Computed properties of W4GeSi7 (Amm2)

The starting structure is that of WSi2 (I4/mmm), with 1/8 of the Si replaced by Ge in one ordered arrangement.

Method
We optimised the atoms and lattice with plane-wave r2SCAN in our DFT code, keeping the symmetry. For comparison we relaxed it with PBEsol (our DFT code) and the machine-learned potential MACE-MPA-0.

Computing times, on virtual CPUs of a shared Intel Xeon (Granite Rapids) server
Method | k-points | One run
r2SCAN (our DFT code) | 4×9×9 | 2.7 min on 2 CPUs
r2SCAN (VASP) | 4×9×9 | not given
PBEsol (our DFT code) | 4×9×9 | 2.7 min on 1 CPU
SCAN (VASP) | 4×9×9 | not given
MACE-MPA-0 | n/a | under 1 s on 1 CPU
One run is the wall time to compute the 12-atom cell from scratch, at fixed geometry with those k-points, plus any analysis of its bands, orbitals and charges, which differs between methods.

The density of states is a broadened average over interpolated bands, and can be 20% or more from the value at the Fermi level itself.

Properties
Formation energy (eV/atom): r2SCAN gives −0.245, PBEsol gives −0.386, MACE-MPA-0 gives −0.303
Volume per atom (Å³): r2SCAN gives 13.62, PBEsol gives 13.55, MACE-MPA-0 gives 13.71
Bulk modulus (GPa): MACE-MPA-0 gives 294
Density of states within 0.4 eV of E_F (states/eV per atom): r2SCAN gives 0.11, PBEsol gives 0.14

It has no band gap in r2SCAN, and the states at the Fermi level are mainly W d.

Stability
At 0 K, MACE-MPA-0 finds no imaginary vibration in a supercell of 48 atoms.

Structure
{"space_group": "Amm2 (No. 38)", "abc_angstrom": [9.128, 4.562, 7.849], "angles": [90, 90, 90], "sites": [["Si", "2a", 0, 0, 0.6641], ["Si", "4c", 0.2499, 0, 0.8354], ["Si", "4c", 0.2536, 0, 0.1639], ["Si", "2b", 0.5, 0, 0.3359], ["Si", "2b", 0.5, 0, 0.6659], ["Ge", "2a", 0, 0, 0.3328], ["W", "2a", 0, 0, 0.999], ["W", "4c", 0.2522, 0, 0.5017], ["W", "2b", 0.5, 0, 0.0002]]}